Relaxed structures from a DFT study of interstitial Al in ZrO2 (P42/nmc)

They can include metastable forms and reference structures, such as a clean host or a free molecule. Learned potentials proposed many of the starting structures, and made any amorphous part.

A periodic cell (1 Al, 96 O and 48 Zr atoms, charge +1), relaxed in r2SCAN:
145
Lattice="0 -7.2017 10.4544 7.2017 -10.8025 0 7.2017 10.8025 0" pbc="T T T"
O 11.693 -2.826 0.168
O 4.521 0.923 0.226
O 11.692 1.088 0.16
O 8.122 -6.298 0.276
O 4.475 -6.211 0.286
O 4.489 -2.698 0.277
O 8.339 -2.698 0.324
O 8.297 0.915 0.306
O 4.507 4.451 0.27
O 8.077 4.516 0.28
O 7.899 8.126 0.312
O 7.824 -9.874 0.352
Zr 11.7 -0.863 0.643
Zr 4.503 -0.878 1.24
Zr 8.068 -8.08 1.29
Zr 11.718 -4.551 1.296
Zr 4.5 -4.464 1.339
Zr 8.135 -4.49 1.264
Zr 8.213 -0.894 1.333
Zr 4.5 2.687 1.314
Zr 8.145 2.721 1.266
Zr 11.71 2.816 1.291
Zr 8.074 6.323 1.257
Zr 0.795 -0.881 1.358
O 10.223 -0.964 2.131
O 13.182 -0.947 2.106
O 9.878 -8.157 2.345
O 6.326 -4.458 2.344
O 2.67 -4.447 2.344
O 6.332 2.647 2.329
O 6.276 -8.096 2.411
O 9.919 -4.487 2.379
O 2.698 -0.89 2.377
O 6.308 -0.892 2.374
O 9.934 2.678 2.385
O 6.303 6.297 2.397
O 4.504 0.896 2.828
O 8.048 -10 2.923
O 8.105 -6.3 2.886
O 4.499 -6.23 2.87
O 4.5 -2.687 2.868
O 0.862 -2.604 2.906
O 8.127 -2.626 2.889
O 8.165 0.792 2.905
O 4.505 4.432 2.861
O 8.116 4.479 2.89
O 11.716 0.895 3.038
O 11.717 -2.779 3.075
Al 11.731 -0.935 3.324
Zr 6.301 0.851 3.844
Zr 9.895 -6.411 3.927
Zr 2.694 -6.167 3.937
Zr 6.311 -6.165 3.919
Zr 2.698 -2.615 3.881
Zr 6.292 -2.612 3.887
Zr 2.711 0.854 3.861
Zr 6.318 4.373 3.906
Zr 6.345 -9.661 4.022
Zr 13.567 -2.95 4.022
Zr 9.833 -2.916 3.971
Zr 9.874 1.118 3.994
O 5.881 -11.708 4.601
O 10.38 -0.921 4.609
O 9.734 -8.192 4.924
O 6.493 2.602 4.916
O 6.287 -7.928 5.036
O 13.525 -4.683 5.026
O 9.946 -4.629 5.004
O 2.632 -4.384 4.962
O 6.376 -4.39 4.953
O 2.604 -0.873 5.013
O 6.407 -0.864 5.013
O 9.96 2.844 5.011
O 11.708 -6.446 5.448
O 4.501 -6.164 5.447
O 4.506 0.893 5.412
O 7.915 -13.468 5.525
O 8.102 -6.27 5.508
O 8.294 -2.658 5.496
O 4.514 -2.6 5.451
O 8.398 0.84 5.544
O 8.172 4.505 5.525
O 7.844 -9.944 5.554
O 4.538 -9.768 5.597
O 11.797 -2.848 5.618
Zr 4.514 -7.96 6.538
Zr 4.516 -4.394 6.542
Zr 11.719 -0.91 6.485
Zr 8.142 2.698 6.543
Zr 8.155 -11.693 6.619
Zr 11.711 -8.164 6.588
Zr 8.091 -8.075 6.553
Zr 11.718 -4.619 6.56
Zr 0.926 -4.514 6.568
Zr 8.101 -4.485 6.553
Zr 8.065 -0.903 6.619
Zr 4.505 -0.846 6.553
O 9.91 -1.118 7.396
O 6.318 -11.834 7.45
O 9.877 -8.168 7.482
O 6.317 -4.379 7.535
O 6.356 2.598 7.467
O 9.93 -11.671 7.608
O 2.737 -8.105 7.625
O 6.283 -8.129 7.629
O 9.897 -4.55 7.589
O 13.534 -4.548 7.609
O 2.714 -4.436 7.563
O 6.282 -0.879 7.61
O 4.543 -6.122 7.983
O 8.135 -13.492 8.125
O 4.475 -10.188 8.097
O 8.045 -9.966 8.145
O 11.717 -6.366 8.079
O 0.961 -6.31 8.128
O 8.051 -6.314 8.101
O 4.499 -2.683 8.11
O 8.088 -2.685 8.125
O 8.184 0.816 8.131
O 4.505 0.904 8.067
O 11.72 -2.775 8.18
Zr 6.313 -13.396 9.128
Zr 9.851 -10.001 9.116
Zr 6.166 -9.777 9.146
Zr 2.849 -6.411 9.13
Zr 9.854 -6.154 9.102
Zr 13.567 -6.142 9.125
Zr 9.918 -2.589 9.123
Zr 6.365 0.815 9.102
Zr 2.815 -9.726 9.192
Zr 6.215 -6.441 9.169
Zr 2.709 -2.795 9.175
Zr 6.304 -2.784 9.166
O 9.945 -8.075 9.974
O 13.433 -8.081 9.952
O 6.289 -15.174 10.217
O 9.909 -11.789 10.2
O 6.358 -11.627 10.177
O 2.656 -4.577 10.207
O 6.347 -4.567 10.184
O 9.881 -4.391 10.195
O 6.298 -0.965 10.208
O 9.832 -0.815 10.159
O 6.552 -8.114 10.341
O 2.438 -8.044 10.347

A periodic cell (40 O and 20 Zr atoms), relaxed in HSE06:
60
Lattice="3.6008 7.2017 -5.2272 3.6008 7.2017 5.2272 7.2017 -3.6008 -5.2272" pbc="T T T"
O 9.902 2.701 -8.126
O 8.101 4.501 -7.557
Zr 6.302 4.501 -6.533
Zr 9.902 4.502 -6.534
O 6.302 2.7 -5.512
O 9.903 2.702 -5.512
O 6.302 6.301 -5.512
O 9.903 6.301 -5.513
O 13.504 9.903 -5.512
O 8.101 0.9 -4.943
O 4.5 4.501 -4.942
O 8.101 4.501 -4.942
O 8.102 8.102 -4.942
O 11.702 8.102 -4.943
Zr 8.102 -0.9 -3.921
Zr 4.501 2.7 -3.921
Zr 8.101 2.7 -3.921
Zr 4.501 6.301 -3.921
Zr 8.102 6.302 -3.921
Zr 11.701 6.302 -3.922
Zr 8.101 9.902 -3.921
Zr 11.702 9.902 -3.921
O 6.302 -0.9 -2.899
O 2.7 2.701 -2.899
O 6.302 2.7 -2.898
O 9.901 2.701 -2.898
O 6.302 6.301 -2.898
O 9.902 6.301 -2.898
O 6.301 9.902 -2.898
O 9.902 9.902 -2.898
O 4.501 0.901 -2.329
O 8.102 0.9 -2.328
O 4.501 4.501 -2.329
O 8.102 4.501 -2.329
O 4.501 8.101 -2.329
O 8.103 8.102 -2.329
O 11.704 8.102 -2.329
O 8.103 11.703 -2.328
Zr 2.702 0.901 -1.306
Zr 6.301 0.9 -1.306
Zr 2.701 4.502 -1.305
Zr 6.3 4.501 -1.307
Zr 9.903 4.502 -1.307
Zr 6.303 8.103 -1.307
Zr 9.903 8.102 -1.306
Zr 6.302 11.703 -1.307
O 2.701 2.701 -0.285
O 6.302 2.7 -0.285
O 6.302 6.302 -0.285
O 9.903 6.301 -0.285
O 6.302 9.902 -0.284
O 0.9 0.9 0.285
O 4.501 4.501 0.285
O 8.101 4.501 0.284
O 4.501 8.101 0.285
O 8.101 8.102 0.285
Zr 4.499 6.3 1.307
Zr 8.103 6.301 1.307
O 6.301 6.302 2.329
O 4.502 8.102 2.898

A periodic cell (1 Al, 40 O and 20 Zr atoms, charge +3), relaxed in HSE06:
61
Lattice="3.6008 7.2017 -5.2272 3.6008 7.2017 5.2272 7.2017 -3.6008 -5.2272" pbc="T T T"
O 9.813 2.636 -7.952
O 8.071 4.535 -7.56
Zr 9.853 4.479 -6.492
Zr 6.297 4.584 -6.494
O 6.309 6.562 -5.73
O 6.314 2.694 -5.408
O 9.872 2.677 -5.407
O 9.898 6.294 -5.379
O 13.535 9.921 -5.354
O 4.575 4.536 -4.967
O 11.697 8.14 -4.967
O 8.157 0.854 -4.941
O 8.025 4.52 -4.944
O 8.107 8.09 -4.788
Al 6.289 8.086 -4.476
Zr 4.646 2.681 -3.967
Zr 8.092 2.69 -3.957
Zr 11.694 6.326 -3.997
Zr 7.891 -0.858 -3.815
Zr 4.3 6.21 -3.803
Zr 8.297 6.231 -3.813
Zr 11.694 9.887 -3.836
Zr 8.284 9.958 -3.802
O 6.29 6.716 -3.223
O 6.294 9.453 -3.222
O 2.737 2.704 -3.067
O 6.197 -0.908 -2.767
O 6.387 2.696 -2.776
O 9.797 2.671 -2.776
O 9.991 6.272 -2.765
O 9.973 9.93 -2.727
O 4.611 0.95 -2.446
O 8.125 0.714 -2.315
O 4.54 4.547 -2.348
O 8.062 4.646 -2.32
O 11.717 8.031 -2.33
O 8.203 8.085 -2.255
O 8.046 11.624 -2.349
O 4.384 8.079 -2.249
Zr 2.694 0.882 -1.913
Zr 6.323 0.857 -1.273
Zr 2.687 4.386 -1.264
Zr 9.865 4.51 -1.272
Zr 6.292 8.084 -1.327
Zr 9.936 8.092 -1.264
Zr 6.288 4.375 -1.226
Zr 6.298 11.794 -1.225
O 2.66 2.405 -0.502
O 6.313 6.229 -0.448
O 6.273 9.94 -0.445
O 9.89 6.276 -0.154
O 6.251 2.647 -0.128
O 4.404 4.43 0.261
O 8.09 4.429 0.258
O 4.546 8.079 0.283
O 8.04 8.091 0.278
O 0.869 0.878 0.447
Zr 8.095 6.244 1.23
Zr 4.337 6.286 1.263
O 6.249 6.264 2.158
O 4.376 8.014 2.786

A periodic cell (1 Al, 40 O and 20 Zr atoms, charge +1), relaxed in HSE06:
61
Lattice="3.6008 7.2017 -5.2272 3.6008 7.2017 5.2272 7.2017 -3.6008 -5.2272" pbc="T T T"
O 9.856 2.757 -8.073
O 8.085 4.54 -7.662
Zr 6.303 4.438 -6.572
Zr 9.957 4.483 -6.594
O 6.481 6.18 -5.636
O 6.121 2.699 -5.502
O 10.079 2.694 -5.494
O 9.863 6.309 -5.524
O 13.714 10.035 -5.376
O 8.016 1.079 -5.136
O 8.188 4.312 -5.139
O 4.499 4.539 -5.055
O 11.73 8.086 -5.045
O 4.954 8.063 -4.634
O 7.659 8.131 -4.634
Zr 8.049 -0.696 -4.155
Zr 8.162 6.087 -4.159
Zr 11.702 9.901 -4.055
Zr 4.503 2.806 -3.959
Zr 4.415 6.163 -3.873
Zr 8.186 10.039 -3.88
Zr 8.108 2.696 -3.812
Zr 11.693 6.347 -3.77
Al 6.307 8.093 -3.391
O 6.354 6.316 -3.104
O 6.252 9.868 -3.098
O 6.418 -1.076 -2.914
O 2.759 2.571 -2.897
O 9.793 6.464 -2.913
O 9.946 9.834 -2.852
O 6.276 2.654 -2.849
O 9.935 2.742 -2.843
O 8.17 0.778 -2.599
O 8.042 4.613 -2.6
O 4.515 4.502 -2.443
O 11.721 8.052 -2.43
O 8.09 11.693 -2.444
O 4.607 0.721 -2.121
O 4.76 7.942 -2.117
O 7.845 8.237 -2.117
Zr 6.502 0.929 -1.392
Zr 9.708 4.467 -1.391
Zr 9.848 8.111 -1.367
Zr 2.706 0.896 -1.305
Zr 6.377 4.313 -1.282
Zr 2.702 4.557 -1.341
Zr 6.23 11.89 -1.278
Zr 6.303 8.101 -0.716
O 2.539 2.815 -0.402
O 9.946 6.284 -0.293
O 6.092 2.566 -0.156
O 6.299 6.169 -0.184
O 6.312 10.031 -0.184
O 4.508 4.463 0.17
O 8.076 4.51 0.18
O 4.53 8.125 0.48
O 8.076 8.074 0.48
Zr 4.504 6.193 1.27
Zr 8.117 6.251 1.455
O 6.248 6.426 2.33
O 4.404 8.271 3.112

A periodic cell (1 Al, 40 O and 20 Zr atoms, charge +2, net moment 1 μB), relaxed in HSE06:
61
Lattice="3.6008 7.2017 -5.2272 3.6008 7.2017 5.2272 7.2017 -3.6008 -5.2272" pbc="T T T"
O 9.848 2.657 -7.993
O 8.077 4.478 -7.538
Zr 9.862 4.462 -6.497
Zr 6.275 4.571 -6.52
O 6.24 6.423 -5.681
O 6.309 2.707 -5.412
O 9.876 2.661 -5.411
O 9.905 6.293 -5.39
O 13.539 9.936 -5.379
O 4.495 4.488 -4.968
O 8.114 0.862 -4.926
O 8.066 4.512 -4.928
O 11.712 8.134 -4.947
O 8.089 8.066 -4.836
Al 6.288 8.084 -4.53
Zr 8.093 2.689 -3.965
Zr 11.743 6.297 -3.991
Zr 4.631 2.657 -3.946
Zr 7.883 -0.864 -3.82
Zr 4.335 6.197 -3.848
Zr 8.303 6.234 -3.816
Zr 11.695 9.885 -3.813
Zr 8.252 9.969 -3.846
O 6.294 6.738 -3.231
O 6.291 9.432 -3.231
O 2.756 2.831 -3.023
O 6.179 -0.931 -2.782
O 6.39 2.707 -2.781
O 9.797 2.66 -2.781
O 10.007 6.298 -2.781
O 9.939 9.913 -2.766
O 4.621 0.938 -2.45
O 8.118 0.695 -2.31
O 4.592 4.605 -2.347
O 8.071 4.668 -2.311
O 4.391 8.096 -2.269
O 8.196 8.074 -2.273
O 11.711 8.093 -2.31
O 7.993 11.565 -2.349
Zr 2.69 0.883 -1.861
Zr 6.292 8.082 -1.351
Zr 6.317 0.846 -1.278
Zr 2.71 4.4 -1.295
Zr 9.872 4.521 -1.275
Zr 9.927 8.106 -1.271
Zr 6.309 4.384 -1.209
Zr 6.279 11.786 -1.206
O 2.724 2.546 -0.454
O 6.358 6.256 -0.433
O 6.226 9.91 -0.433
O 6.246 2.631 -0.152
O 9.881 6.277 -0.164
O 8.074 4.433 0.28
O 4.483 4.476 0.259
O 4.512 8.066 0.26
O 8.073 8.105 0.258
O 0.885 0.901 0.399
Zr 8.045 6.269 1.233
Zr 4.354 6.311 1.281
O 6.23 6.135 2.205
O 4.364 8.026 2.779

A periodic cell (40 O and 20 Zr atoms), relaxed in DD-RSH-CAM:
60
Lattice="3.6008 7.2017 -5.2272 3.6008 7.2017 5.2272 7.2017 -3.6008 -5.2272" pbc="T T T"
O 9.902 2.701 -8.14
O 8.102 4.501 -7.543
Zr 6.302 4.501 -6.533
Zr 9.902 4.502 -6.534
O 6.302 2.7 -5.526
O 9.903 2.702 -5.526
O 6.302 6.301 -5.526
O 9.903 6.301 -5.527
O 13.504 9.903 -5.526
O 8.101 0.9 -4.929
O 4.5 4.501 -4.928
O 8.101 4.501 -4.928
O 8.102 8.102 -4.928
O 11.702 8.102 -4.929
Zr 8.102 -0.9 -3.921
Zr 4.501 2.7 -3.921
Zr 8.101 2.699 -3.921
Zr 4.501 6.301 -3.921
Zr 8.103 6.302 -3.921
Zr 11.701 6.302 -3.922
Zr 8.101 9.902 -3.921
Zr 11.702 9.902 -3.921
O 6.302 -0.9 -2.913
O 2.7 2.701 -2.913
O 6.302 2.7 -2.912
O 9.901 2.701 -2.911
O 6.302 6.301 -2.912
O 9.902 6.301 -2.912
O 6.301 9.902 -2.912
O 9.902 9.902 -2.912
O 4.501 0.901 -2.315
O 8.102 0.9 -2.314
O 4.5 4.501 -2.315
O 8.102 4.501 -2.315
O 4.501 8.101 -2.315
O 8.103 8.102 -2.315
O 11.704 8.102 -2.315
O 8.103 11.703 -2.314
Zr 2.702 0.901 -1.306
Zr 6.301 0.9 -1.306
Zr 2.701 4.502 -1.305
Zr 6.3 4.501 -1.307
Zr 9.903 4.502 -1.307
Zr 6.303 8.103 -1.307
Zr 9.903 8.102 -1.306
Zr 6.302 11.703 -1.307
O 2.701 2.701 -0.299
O 6.302 2.7 -0.299
O 6.302 6.302 -0.299
O 9.903 6.301 -0.299
O 6.302 9.902 -0.298
O 0.9 0.9 0.299
O 4.501 4.501 0.299
O 8.101 4.501 0.298
O 4.501 8.101 0.299
O 8.101 8.102 0.299
Zr 4.499 6.3 1.307
Zr 8.103 6.301 1.308
O 6.301 6.302 2.315
O 4.503 8.102 2.912

A periodic cell (1 Al, 40 O and 20 Zr atoms, charge +3), relaxed in DD-RSH-CAM:
61
Lattice="3.6008 7.2017 -5.2272 3.6008 7.2017 5.2272 7.2017 -3.6008 -5.2272" pbc="T T T"
O 9.813 2.638 -7.968
O 8.066 4.536 -7.544
Zr 9.853 4.482 -6.493
Zr 6.296 4.581 -6.49
O 6.308 6.569 -5.737
O 6.312 2.692 -5.416
O 9.874 2.68 -5.415
O 9.894 6.298 -5.385
O 13.541 9.922 -5.367
O 4.576 4.534 -4.954
O 11.7 8.14 -4.957
O 8.155 0.853 -4.931
O 8.027 4.521 -4.933
O 8.098 8.09 -4.769
Al 6.289 8.085 -4.477
Zr 4.648 2.676 -3.967
Zr 8.092 2.689 -3.964
Zr 11.692 6.325 -3.997
Zr 7.895 -0.859 -3.815
Zr 4.302 6.212 -3.806
Zr 8.294 6.232 -3.813
Zr 11.694 9.887 -3.839
Zr 8.282 9.957 -3.805
O 6.29 6.726 -3.233
O 6.295 9.443 -3.232
O 2.736 2.69 -3.076
O 6.199 -0.909 -2.781
O 6.39 2.702 -2.79
O 9.793 2.665 -2.789
O 9.989 6.274 -2.779
O 9.973 9.927 -2.743
O 4.613 0.953 -2.434
O 8.121 0.709 -2.307
O 4.535 4.552 -2.338
O 8.065 4.651 -2.312
O 11.722 8.03 -2.315
O 8.051 11.618 -2.339
O 4.384 8.079 -2.237
O 8.203 8.085 -2.242
Zr 2.693 0.882 -1.914
Zr 6.323 0.855 -1.276
Zr 2.688 4.389 -1.26
Zr 9.866 4.511 -1.275
Zr 6.292 8.085 -1.332
Zr 9.935 8.09 -1.264
Zr 6.288 4.379 -1.228
Zr 6.298 11.79 -1.229
O 2.664 2.397 -0.51
O 6.315 6.23 -0.46
O 6.271 9.939 -0.457
O 9.895 6.273 -0.16
O 6.245 2.645 -0.141
O 4.403 4.433 0.274
O 8.087 4.43 0.269
O 4.543 8.081 0.293
O 8.042 8.089 0.288
O 0.879 0.879 0.465
Zr 8.098 6.244 1.231
Zr 4.335 6.29 1.264
O 6.25 6.278 2.149
O 4.373 8.011 2.797

A periodic cell (1 Al, 40 O and 20 Zr atoms, charge +1), relaxed in DD-RSH-CAM:
61
Lattice="3.6008 7.2017 -5.2272 3.6008 7.2017 5.2272 7.2017 -3.6008 -5.2272" pbc="T T T"
O 9.852 2.759 -8.08
O 8.081 4.542 -7.649
Zr 6.297 4.435 -6.571
Zr 9.953 4.483 -6.599
O 6.489 6.178 -5.651
O 6.107 2.694 -5.515
O 10.094 2.699 -5.507
O 9.856 6.303 -5.539
O 13.712 10.032 -5.386
O 8.02 1.086 -5.122
O 8.185 4.304 -5.125
O 4.505 4.54 -5.043
O 11.729 8.089 -5.033
O 4.961 8.062 -4.627
O 7.652 8.132 -4.628
Zr 8.051 -0.693 -4.155
Zr 8.159 6.083 -4.158
Zr 4.499 2.805 -3.96
Zr 11.703 9.9 -4.047
Zr 4.411 6.164 -3.873
Zr 8.191 10.037 -3.879
Zr 8.107 2.696 -3.798
Zr 11.701 6.349 -3.766
Al 6.307 8.094 -3.393
O 6.35 6.325 -3.126
O 6.257 9.86 -3.121
O 6.411 -1.085 -2.931
O 2.761 2.573 -2.904
O 6.275 2.656 -2.853
O 9.799 6.472 -2.93
O 9.95 9.832 -2.858
O 9.937 2.739 -2.848
O 8.167 0.772 -2.583
O 8.046 4.619 -2.583
O 4.516 4.506 -2.434
O 11.725 8.051 -2.417
O 8.089 11.689 -2.436
O 4.61 0.724 -2.115
O 4.765 7.951 -2.116
O 7.84 8.23 -2.116
Zr 6.498 0.931 -1.385
Zr 9.713 4.467 -1.385
Zr 9.853 8.11 -1.371
Zr 2.705 0.896 -1.305
Zr 6.378 4.314 -1.28
Zr 2.708 4.56 -1.341
Zr 6.23 11.889 -1.275
Zr 6.303 8.1 -0.714
O 2.53 2.818 -0.416
O 9.953 6.29 -0.308
O 6.094 2.569 -0.165
O 6.294 6.165 -0.196
O 6.315 10.034 -0.194
O 4.502 4.461 0.183
O 8.077 4.506 0.191
O 4.545 8.127 0.493
O 8.061 8.072 0.492
Zr 4.509 6.194 1.268
Zr 8.108 6.25 1.458
O 6.247 6.424 2.323
O 4.401 8.269 3.118

A periodic cell (1 Al, 40 O and 20 Zr atoms, charge +2, net moment 1 μB), relaxed in DD-RSH-CAM:
61
Lattice="3.6008 7.2017 -5.2272 3.6008 7.2017 5.2272 7.2017 -3.6008 -5.2272" pbc="T T T"
O 9.849 2.661 -8.008
O 8.072 4.472 -7.525
Zr 9.86 4.467 -6.495
Zr 6.273 4.57 -6.52
O 6.239 6.416 -5.686
O 6.307 2.705 -5.421
O 9.878 2.665 -5.421
O 9.899 6.299 -5.399
O 13.548 9.938 -5.39
O 4.491 4.484 -4.956
O 8.107 0.863 -4.916
O 8.072 4.51 -4.917
O 11.719 8.138 -4.94
O 8.081 8.068 -4.814
Al 6.29 8.084 -4.53
Zr 8.093 2.686 -3.976
Zr 11.736 6.301 -4
Zr 4.638 2.654 -3.945
Zr 4.338 6.194 -3.853
Zr 8.248 9.973 -3.851
Zr 7.885 -0.861 -3.82
Zr 8.304 6.233 -3.818
Zr 11.694 9.886 -3.813
O 6.294 6.745 -3.237
O 6.291 9.424 -3.238
O 2.751 2.818 -3.031
O 6.18 -0.933 -2.797
O 6.395 2.715 -2.793
O 9.79 2.653 -2.792
O 10.008 6.3 -2.795
O 9.938 9.908 -2.781
O 4.623 0.945 -2.441
O 8.114 0.687 -2.298
O 4.587 4.613 -2.339
O 8.073 4.677 -2.3
O 4.39 8.099 -2.257
O 8.198 8.07 -2.26
O 11.717 8.098 -2.297
O 7.999 11.557 -2.339
Zr 2.692 0.883 -1.855
Zr 6.293 8.086 -1.364
Zr 6.315 0.843 -1.281
Zr 2.712 4.399 -1.291
Zr 9.873 4.522 -1.279
Zr 9.929 8.103 -1.267
Zr 6.303 4.387 -1.208
Zr 6.283 11.78 -1.208
O 2.726 2.552 -0.461
O 6.365 6.261 -0.443
O 6.219 9.907 -0.442
O 6.238 2.629 -0.164
O 9.887 6.27 -0.172
O 8.067 4.432 0.286
O 4.487 4.481 0.27
O 4.506 8.066 0.272
O 8.077 8.102 0.27
O 0.896 0.9 0.419
Zr 8.052 6.267 1.23
Zr 4.345 6.31 1.284
O 6.233 6.149 2.196
O 4.362 8.021 2.787

A periodic cell (1 Al, 40 O and 20 Zr atoms, charge +2, net moment 1 μB), relaxed in HSE06:
61
Lattice="3.6008 7.2017 -5.2272 3.6008 7.2017 5.2272 7.2017 -3.6008 -5.2272" pbc="T T T"
O 9.882 2.699 -8.125
O 8.111 4.496 -7.651
Zr 6.303 4.464 -6.57
Zr 9.977 4.504 -6.546
O 6.323 6.192 -5.567
O 6.249 2.685 -5.507
O 9.923 2.699 -5.507
O 9.758 6.375 -5.504
O 13.669 9.936 -5.517
O 8.05 0.968 -5.082
O 8.122 4.416 -5.082
O 11.667 8.178 -5.056
O 4.492 4.412 -5.037
O 4.936 8.083 -4.617
O 7.636 8.104 -4.617
Zr 8.013 -0.733 -4.023
Zr 8.087 2.692 -4
Zr 4.416 6.11 -3.976
Zr 8.162 6.117 -4.022
Zr 8.153 10.079 -3.978
Zr 4.521 2.664 -3.869
Zr 11.726 6.412 -3.854
Zr 11.684 9.893 -3.891
Al 6.286 8.091 -3.312
O 6.295 6.3 -3.014
O 6.276 9.882 -3.011
O 6.32 -0.925 -2.875
O 2.7 2.693 -2.862
O 6.33 2.658 -2.874
O 9.843 2.727 -2.873
O 9.854 6.309 -2.875
O 9.887 9.885 -2.899
O 8.146 0.86 -2.465
O 8.029 4.524 -2.463
O 4.511 4.5 -2.427
O 11.661 8.09 -2.423
O 8.061 11.686 -2.427
O 4.511 0.898 -2.2
O 4.624 8.047 -2.165
O 7.947 8.129 -2.165
Zr 6.389 0.884 -1.408
Zr 9.785 4.501 -1.407
Zr 2.685 0.892 -1.263
Zr 2.667 4.522 -1.344
Zr 6.254 4.461 -1.306
Zr 9.795 8.081 -1.319
Zr 6.319 11.729 -1.304
Zr 6.286 8.094 -0.752
O 6.106 2.651 -0.29
O 2.65 2.794 -0.337
O 10.016 6.21 -0.276
O 6.336 6.168 -0.15
O 6.236 10.021 -0.148
O 8.104 4.407 0.172
O 4.479 4.575 0.19
O 8.229 8.033 0.406
O 4.342 8.155 0.405
Zr 8.049 6.174 1.372
Zr 4.451 6.323 1.358
O 6.272 6.292 2.364
O 4.461 8.088 3.028

A periodic cell (1 Al, 40 O and 20 Zr atoms, charge +2, net moment 1 μB), relaxed in DD-RSH-CAM:
61
Lattice="3.6008 7.2017 -5.2272 3.6008 7.2017 5.2272 7.2017 -3.6008 -5.2272" pbc="T T T"
O 9.878 2.687 -8.136
O 8.116 4.502 -7.638
Zr 6.303 4.466 -6.572
Zr 9.977 4.503 -6.543
O 6.33 6.193 -5.582
O 6.243 2.683 -5.52
O 9.929 2.701 -5.519
O 9.754 6.369 -5.515
O 13.672 9.936 -5.526
O 8.056 0.971 -5.066
O 8.116 4.413 -5.065
O 4.495 4.419 -5.024
O 11.664 8.178 -5.041
O 4.943 8.082 -4.608
O 7.629 8.104 -4.609
Zr 8.014 -0.732 -4.023
Zr 8.087 2.692 -3.993
Zr 4.414 6.115 -3.972
Zr 8.16 6.117 -4.022
Zr 8.156 10.072 -3.973
Zr 4.524 2.669 -3.877
Zr 11.728 6.411 -3.85
Zr 11.685 9.893 -3.89
Al 6.286 8.092 -3.317
O 6.295 6.312 -3.033
O 6.276 9.871 -3.03
O 6.319 -0.917 -2.888
O 6.33 2.649 -2.883
O 2.706 2.7 -2.879
O 9.844 2.736 -2.883
O 9.854 6.3 -2.888
O 9.892 9.897 -2.909
O 8.15 0.856 -2.45
O 4.517 4.506 -2.417
O 8.024 4.528 -2.448
O 11.658 8.084 -2.41
O 8.054 11.68 -2.417
O 4.509 0.892 -2.188
O 4.614 8.045 -2.162
O 7.958 8.133 -2.163
Zr 6.386 0.88 -1.409
Zr 9.788 4.505 -1.409
Zr 2.685 0.892 -1.257
Zr 2.667 4.521 -1.346
Zr 6.253 4.459 -1.298
Zr 9.796 8.082 -1.316
Zr 6.32 11.73 -1.296
Zr 6.286 8.094 -0.763
O 2.643 2.793 -0.353
O 6.103 2.651 -0.299
O 10.021 6.216 -0.286
O 6.333 6.167 -0.163
O 6.24 10.021 -0.162
O 8.108 4.408 0.187
O 4.474 4.568 0.204
O 8.215 8.033 0.417
O 4.356 8.155 0.417
Zr 8.045 6.176 1.376
Zr 4.448 6.318 1.35
O 6.266 6.285 2.348
O 4.463 8.093 3.04
